Crystal record: Ti3Cu (Fm-3m)

Ti3Cu was built from Ti3Ir (Fm-3m) by replacing Ir by Cu.

How was it computed?
The geometry is from r2SCAN (our DFT code, 500 eV cutoff) under symmetry constraints. Values from the hybrid HSE06 (our DFT code), PBEsol (our DFT code) and the machine-learned potential MACE-MPA-0 follow a separate relaxation.

Computing times, on virtual CPUs of a shared AMD EPYC server
Method | k-points | One run
r2SCAN (our DFT code) | 10×10×10 | 38 s on 1 CPU
r2SCAN (GPAW) | 10×10×10 | not given
PBEsol (our DFT code) | 10×10×10 | 25 s on 1 CPU
r2SCAN+SOC (VASP) | 10×10×10 | not given
LAK (VASP) | 10×10×10 | not given
r2SCAN-L (VASP) | 10×10×10 | not given
HSE06 (our DFT code) | 8×8×8 | 34 s on 6 CPUs
HSE12s (our DFT code) | 8×8×8 | 35 s on 6 CPUs
MACE-MPA-0 | n/a | under 1 s on 1 CPU
PBEsol+DMFT (w2dynamics) | 16×16×16 | not given
One run is the wall time to compute the 4-atom cell from scratch, at fixed geometry with those k-points, plus any analysis of its bands, orbitals and charges, which differs between methods. DMFT's k-points and times are for primitive cells, which can have fewer atoms, and one run covers its bands and all the iterations of its loop.

r2SCAN tends to overstate a metal's moments. HSE06 tends to make a metal's bands too wide and its moments too large, so a GGA is often nearer to measurement. The density of states is a broadened average over interpolated bands, and can be 20% or more from the value at the Fermi level itself. Bulk Ti3Cu was computed with parallel spins. At its relaxed geometry under PBEsol, the lower of two antiparallel starts ends within 15 meV per magnetic atom, so the true order is left open. That test may not hold for r2SCAN, which finds much larger moments.

Where are the atoms?
The crystal is cubic (Fm-3m). Its primitive cell in extended XYZ format, in Å:
4
Lattice="0 3.1819 3.1819 3.1819 0 3.1819 3.1819 3.1819 0" pbc="T T T"
Ti 0 0 0
Ti 1.591 1.591 1.591
Ti 4.773 4.773 4.773
Cu 3.182 3.182 3.182

What does the calculation predict?
Property | r2SCAN | HSE06 | PBEsol | MACE-MPA-0
Formation energy (eV/atom) | 0.056 | 0.053 | 0.086 | 0.089
Spin moment per atom (μB) | 1.17 | 1.26 | 0.24 | n/a
Volume per atom (Å³) | 16.11 | 16.26 | 14.93 | 15.72
Bulk modulus (GPa) | n/a | 112 | 114 | 102
Density of states at E_F (states/eV per atom) | 0.82 | 0.33 | 1.57 | n/a
Shear modulus (GPa) | n/a | 55 | 25 | 32

It has no band gap in r2SCAN, and the states at the Fermi level are mainly Ti d. It has none in HSE06 or HSE12s either. Dynamical mean-field theory (PBEsol+DMFT in w2dynamics; U = 3.7 eV and J = 0.57 eV on Ti d) describes the paramagnet at 600 K. Such results depend on U and J. The paramagnet is a metal whose quasiparticles are damped, so its mass enhancement is rough. It has a mass enhancement of 1.6 and unscreened d moments of up to 0.9 μB.

What is known of its stability?
At 0 K, PBEsol finds no imaginary vibration at the zone centre, though MACE-MPA-0 finds it unstable, with imaginary vibration in a supercell of 32 atoms (down to 29i cm⁻¹). In r2SCAN it is unstable against its elements.